Monoclinic Au2In from first principles

This crystal was derived from Cu2In (P63/mmc) by relaxing it anew from a structure of space group C2/m, then replacing Cu by Au.

VASP relaxed the cell in PBEsol, with PBE PAW potentials (In_d, Au), a 500 eV cutoff, Gaussian smearing of 0.1 eV. A copy was also relaxed with the machine-learned potential MACE-MPA-0, r2SCAN (GPAW) and r2SCAN-L (VASP).

Computing times, on virtual CPUs of a shared Intel Xeon server
Method | k-points | One run
PBEsol (VASP) | 12×12×6 | not given
r2SCAN (GPAW) | 12×12×6 | 8.5 min on 8 CPUs
r2SCAN-L (VASP) | 12×12×6 | not given
MACE-MPA-0 | n/a | under 1 s on 1 CPU
One run is the wall time to compute the 6-atom cell from scratch, at fixed geometry with those k-points, plus any analysis of its bands, orbitals and charges, which differs between methods.

r2SCAN-L is an orbital-free form of r2SCAN, which takes the density's Laplacian in place of the kinetic energy density. The density of states is a broadened average over interpolated bands, and can be 20% or more from the value at the Fermi level itself.

The crystal is monoclinic (C2/m). Its primitive cell in extended XYZ format, in Å:
6
Lattice="0 -3.2792 0 -5.2794 1.6396 -0.0667 2.49 0 -6.4644" pbc="T T T"
Au -2.987 -1.64 -4.642
Au 0.197 0 -1.889
Au -1.44 -1.64 -0.187
Au -1.349 0 -6.344
In -0.181 -1.64 -4.151
In -2.608 0 -2.38

Property | Method and value
Formation energy (eV/atom) | PBEsol gives −0.124, MACE-MPA-0 gives −0.115, r2SCAN gives −0.151, r2SCAN-L gives −0.117
Volume per atom (Å³) | PBEsol gives 18.74, MACE-MPA-0 gives 20.03, r2SCAN gives 19.48, r2SCAN-L gives 20.04
Bulk modulus (GPa) | MACE-MPA-0 gives 83
Density of states at E_F (states/eV per atom) | PBEsol gives 0.27, r2SCAN gives 0.25, r2SCAN-L gives 0.29

It has no band gap in PBEsol.

At 0 K, MACE-MPA-0 finds no imaginary vibration in a supercell of 48 atoms.